Crystal record: CoPd3Ag5Sn3 (P3m1)

CoPd3Ag5Sn3 was built from Ni4Cu5Sn3 (P3m1; itself made from Cu3Sn by substitution) by replacing Cu by Ag, then replacing Ni by Co, then replacing 75% of the Co by Pd in an ordered pattern.

Method
Structure relaxed by PBEsol in the program VASP. Relaxed separately: the machine-learned potential MACE-MPA-0.

Computing times, on virtual CPUs of a shared server
Method | k-points | One run
PBEsol (VASP) | 8×8×3 | 2.2 min on 8 CPUs
MACE-MPA-0 | n/a | under 1 s on 1 CPU
One run is the wall time to compute the 12-atom cell from scratch, at fixed geometry with those k-points, plus any analysis of its bands, orbitals and charges, which differs between methods.

A machine-learned potential finds that this structure, once disturbed, distorts and gains at least 20 meV per atom. The density of states is a broadened average over interpolated bands, and can be 20% or more from the value at the Fermi level itself. The spins were started parallel, and another order may lie lower.

Structure
Trigonal, P3m1 (No. 156), with a = 4.554 Å, c = 11.196 Å
Pd 1c (2/3, 1/3, 0.3893), 1b (1/3, 2/3, 0.5977), 1b (1/3, 2/3, 0.1032)
Co 1c (2/3, 1/3, 0.1506)
Ag 1b (1/3, 2/3, 0.8465), 1a (0, 0, 0.7534), 1c (2/3, 1/3, 0.9096), 1a (0, 0, 0.4992), 1a (0, 0, 0.2506)
Sn 1a (0, 0, 0.0117), 1c (2/3, 1/3, 0.6421), 1b (1/3, 2/3, 0.3461)

Stability
At 0 K, MACE-MPA-0 finds almost no stiffness against one strain.

Properties
Property | Method and value
Formation energy (eV/atom) | PBEsol gives −0.115, MACE-MPA-0 gives −0.104
Spin moment per atom (μB) | PBEsol gives 0.15
Volume per atom (Å³) | PBEsol gives 16.76, MACE-MPA-0 gives 17.73
Density of states within 0.4 eV of E_F (states/eV per atom) | PBEsol gives 0.57

It has no band gap in PBEsol.